Relaxed structures: BiSb3S3Te3

Biaxial strain was applied to a sheet of BiSb3S3Te3 in its plane. Positive strain is tensile. Only the atoms relaxed in the strained cells.

A sheet of BiSb3S3Te3, relaxed in PBE (GPAW):
10
Lattice="7.1722 0 0 0 4.1431 0 0 0 20.1658" pbc="T T F"
S 1.328 2.072 6.483
S 4.739 0 6.617
Sb 2.444 0 7.759
Bi 6.088 2.072 8.022
S 7.093 0 9.867
Te 3.553 2.072 9.887
Sb 4.842 0 11.781
Sb 1.066 2.072 11.766
Te 2.344 0 13.45
Te 5.951 2.072 13.664

A sheet of BiSb3S3Te3, +1.5% biaxial strain in its plane, relaxed in PBE (GPAW):
10
Lattice="7.2798 0 0 0 4.2054 0 0 0 20.1658" pbc="T T F"
S 1.362 2.103 6.542
S 4.798 0 6.652
Sb 2.498 0 7.763
Bi 6.162 2.103 8.05
S 7.143 0 9.88
Te 3.616 2.103 9.883
Sb 4.934 0 11.719
Sb 1.093 2.103 11.787
Te 2.383 0 13.419
Te 6.049 2.103 13.602

A sheet of BiSb3S3Te3, +3% biaxial strain in its plane, relaxed in PBE (GPAW):
10
Lattice="7.3874 0 0 0 4.2675 0 0 0 20.1658" pbc="T T F"
S 1.408 2.134 6.603
S 4.85 0 6.681
Sb 2.55 0 7.767
Bi 6.222 2.134 8.071
S 7.184 0 9.88
Te 3.691 2.134 9.884
Sb 5.035 0 11.662
Sb 1.119 2.134 11.81
Te 2.413 0 13.392
Te 6.159 2.134 13.547

A sheet of BiSb3S3Te3, +6% biaxial strain in its plane, relaxed in PBE (GPAW):
10
Lattice="7.6026 0 0 0 4.3918 0 0 0 20.1658" pbc="T T F"
S 4.949 0 6.738
S 1.546 2.196 6.72
Sb 2.649 0 7.786
Bi 6.31 2.196 8.104
S 7.27 0 9.861
Te 3.869 2.196 9.907
Sb 5.232 0 11.595
Sb 1.148 2.196 11.815
Te 2.434 0 13.315
Te 6.405 2.196 13.458
